Monoclinic Ag4InBi3Sb4 from first principles

This crystal was derived from AgInSb (Ima2; itself made from AgIn2 by substitution) by replacing 75% of the In by Sn in an ordered pattern, then replacing Sn by Bi.

Our DFT code relaxed the cell in PBEsol, with our DFT code's soft PAW datasets, plane waves to 420 eV, Gaussian smearing of 0.1 eV. A copy was also relaxed with the machine-learned potential PET-OMat-S and OFR2 (VASP).

Computing times, on virtual CPUs of a shared AMD EPYC server
Method | k-points | One run
PBEsol (our DFT code) | 5×5×4 | 1.7 min on 1 CPU
OFR2 (VASP) | 5×5×4 | not given
PET-OMat-S | n/a | under 1 s on 1 CPU
One run is the wall time to compute the 12-atom cell from scratch, at fixed geometry with those k-points, plus any analysis of its bands, orbitals and charges, which differs between methods.

PBEsol: This metal's shear constants change too much with the k-mesh or smearing to give. OFR2 is an orbital-free form of r2SCAN, made for metals, which takes the density's Laplacian in place of the kinetic energy density. The density of states is a broadened average over interpolated bands, and can be 20% or more from the value at the Fermi level itself.

The crystal is monoclinic (Pm). Its primitive cell in POSCAR format:
Ag4InBi3Sb4
1.0
5.724 0 0
0 0.058 -7.1171
0 7.1054 -0.0584
Ag Bi In Sb
4 3 1 4
Direct
0.4977 0.7518 0.9976
0.002 0.2591 0.5079
0.0023 0.7518 0.9976
0.498 0.2591 0.5079
0.25 0.9018 0.6419
0.75 0.3908 0.1513
0.75 0.9008 0.3495
0.25 0.4117 0.8412
0.25 0.104 0.1502
0.75 0.5832 0.6705
0.25 0.596 0.3357
0.75 0.09 0.8489

Property | PBEsol | PET-OMat-S | OFR2
Formation energy (eV/atom) | 0.082 | 0.106 | 0.125
Volume per atom (Å³) | 24.12 | 25.88 | 25.25
Bulk modulus (GPa) | 74 | n/a | n/a
Density of states within 0.4 eV of E_F (states/eV per atom) | 0.42 | n/a | 0.40

It has no band gap in PBEsol. r2SCAN in our DFT code has no result, as its relaxation didn't settle in 14 steps. r2SCAN in the program VASP has no result, as its relaxation didn't settle in 14 steps.

At 0 K, PBEsol finds no imaginary vibration at the zone centre, though PET-OMat-S finds a vibration that is very soft or unstable. In PBEsol it is unstable against its elements.